Relaxed structures: WMoS2Se2

One point defect at a time was put into WMoS2Se2: Se-on-S antisite; Mo-on-Se antisite; W-on-Se antisite. The perfect cell has 24 atoms. Its lattice was held, and the atoms relaxed.

A neutral Se-on-S antisite in WMoS2Se2 (P-6m2), 24-atom cell, relaxed in rev-vdW-DF2 (VASP):
{"group": "P3m1", "cell": {"a": 6.465, "c": 12.727}, "sites": [["Mo", "1a", 0, 0, 0.9993], ["Mo", "3d", 0.0003, 0.5001, 0.999], ["S", "1a", 0, 0, 0.6223], ["S", "3d", 0.0006, 0.5003, 0.6247], ["S", "3d", 0.5, 0, 0.3798], ["Se", "1a", 0, 0, 0.367], ["Se", "1b", "1/3", "2/3", 0.133], ["Se", "1b", "1/3", "2/3", 0.8653], ["Se", "3d", 0.3331, 0.1665, 0.8654], ["Se", "3d", 0.3341, 0.1671, 0.1327], ["W", "1b", "1/3", "2/3", 0.502], ["W", "3d", 0.3362, 0.1681, 0.5021]]}

A neutral Mo-on-Se antisite in WMoS2Se2 (P-6m2), 24-atom cell, spin-polarized, relaxed in rev-vdW-DF2 (VASP):
{"group": "P3m1", "cell": {"a": 6.465, "c": 12.727}, "sites": [["Mo", "1a", 0, 0, 0.1519], ["Mo", "1c", "2/3", "1/3", 0.002], ["Mo", "3d", 0.1627, 0.3253, 0.0014], ["S", "1c", "2/3", "1/3", 0.374], ["S", "1c", "2/3", "1/3", 0.619], ["S", "3d", 0.1651, 0.3303, 0.3742], ["S", "3d", 0.1673, 0.3346, 0.6193], ["Se", "1a", 0, 0, 0.8655], ["Se", "3d", 0.5004, 0.0007, 0.868], ["Se", "3d", 0.502, 0.0039, 0.1374], ["W", "1a", 0, 0, 0.4981], ["W", "3d", 0.5003, 0.0005, 0.4962]]}
